Relaxed structures: YAg9Bi2

One point defect at a time was put into YAg9Bi2: Ag vacancy (site 1 of 3); Y-on-Ag antisite (site 1 of 3). The perfect cell has 36 atoms. Its lattice was held, and the atoms relaxed.

YAg9Bi2 (C2/m), relaxed in r2SCAN:
{"group": "C2/m", "cell": {"a": 9.774, "b": 5.643, "c": 9.717, "beta": 109.59}, "sites": [["Ag", "2d", 0, 0.5, 0.5], ["Ag", "4i", 0.0835, 0.5, 0.248], ["Ag", "4i", 0.1674, 0.5, 0.0012], ["Ag", "8j", 0.1676, 0.2488, 0.7516], ["Bi", "4i", 0.1286, 0, 0.386], ["Y", "2a", 0, 0, 0]]}

YAg9Bi2 (C2/m), relaxed in PBEsol:
{"group": "C2/m", "cell": {"a": 9.609, "b": 5.548, "c": 9.604, "beta": 109.48}, "sites": [["Ag", "2d", 0, 0.5, 0.5], ["Ag", "4i", 0.0843, 0.5, 0.2495], ["Ag", "4i", 0.1669, 0.5, 0], ["Ag", "8j", 0.1675, 0.2482, 0.7503], ["Bi", "4i", 0.14, 0, 0.4199], ["Y", "2a", 0, 0, 0]]}

A neutral Ag vacancy (site 1 of 3) in YAg9Bi2 (C2/m), 36-atom cell, relaxed in r2SCAN:
{"group": "C2/m", "cell": {"a": 9.774, "b": 16.929, "c": 9.717, "beta": 109.59}, "sites": [["Ag", "4h", 0, 0.1658, 0.5], ["Ag", "4i", 0.0845, 0.5, 0.2511], ["Ag", "4i", 0.1671, 0.5, 0.9973], ["Ag", "8j", 0.0839, 0.1672, 0.2483], ["Ag", "8j", 0.1634, 0.4168, 0.7439], ["Ag", "8j", 0.1668, 0.0824, 0.7532], ["Ag", "8j", 0.1679, 0.25, 0.7513], ["Ag", "8j", 0.1683, 0.1661, 0.0023], ["Bi", "4i", 0.1301, 0, 0.3857], ["Bi", "8j", 0.1292, 0.3335, 0.3856], ["Y", "2a", 0, 0, 0], ["Y", "4g", 0, 0.3335, 0]]}

A neutral Ag vacancy (site 1 of 3) in YAg9Bi2 (C2/m), 36-atom cell, relaxed in PBEsol:
{"group": "C2/m", "cell": {"a": 9.609, "b": 16.644, "c": 9.604, "beta": 109.48}, "sites": [["Ag", "4h", 0, 0.1657, 0.5], ["Ag", "4i", 0.0863, 0.5, 0.258], ["Ag", "4i", 0.1634, 0.5, 0.9949], ["Ag", "8j", 0.0837, 0.1665, 0.2485], ["Ag", "8j", 0.1622, 0.4168, 0.7388], ["Ag", "8j", 0.1681, 0.0822, 0.7524], ["Ag", "8j", 0.1684, 0.2502, 0.7506], ["Ag", "8j", 0.1693, 0.1652, 0.0019], ["Bi", "4i", 0.1416, 0, 0.4192], ["Bi", "8j", 0.1385, 0.3335, 0.4177], ["Y", "2a", 0, 0, 0], ["Y", "4g", 0, 0.3313, 0]]}

A neutral Y-on-Ag antisite (site 1 of 3) in YAg9Bi2 (C2/m), 36-atom cell, relaxed in r2SCAN:
{"group": "C2/m", "cell": {"a": 9.774, "b": 16.929, "c": 9.717, "beta": 109.59}, "sites": [["Ag", "4h", 0, 0.1617, 0.5], ["Ag", "4i", 0.0762, 0.5, 0.23], ["Ag", "4i", 0.1793, 0.5, 0.0044], ["Ag", "8j", 0.0844, 0.1689, 0.2512], ["Ag", "8j", 0.1614, 0.1748, 0.9976], ["Ag", "8j", 0.164, 0.2514, 0.7429], ["Ag", "8j", 0.1686, 0.0843, 0.7543], ["Ag", "8j", 0.1781, 0.415, 0.7673], ["Bi", "4i", 0.125, 0, 0.385], ["Bi", "8j", 0.1304, 0.3363, 0.3898], ["Y", "2a", 0, 0, 0], ["Y", "2d", 0, 0.5, 0.5], ["Y", "4g", 0, 0.3397, 0]]}

A neutral Y-on-Ag antisite (site 1 of 3) in YAg9Bi2 (C2/m), 36-atom cell, relaxed in PBEsol:
{"group": "C2/m", "cell": {"a": 9.609, "b": 16.644, "c": 9.604, "beta": 109.48}, "sites": [["Ag", "4h", 0, 0.1651, 0.5], ["Ag", "4i", 0.0781, 0.5, 0.2345], ["Ag", "4i", 0.1777, 0.5, 0.0038], ["Ag", "8j", 0.0851, 0.1673, 0.2515], ["Ag", "8j", 0.1619, 0.1721, 0.997], ["Ag", "8j", 0.1648, 0.2517, 0.7458], ["Ag", "8j", 0.1689, 0.0839, 0.7508], ["Ag", "8j", 0.1747, 0.4153, 0.7632], ["Bi", "4i", 0.1298, 0, 0.4079], ["Bi", "8j", 0.1405, 0.3325, 0.4128], ["Y", "2a", 0, 0, 0], ["Y", "2d", 0, 0.5, 0.5], ["Y", "4g", 0, 0.3376, 0]]}
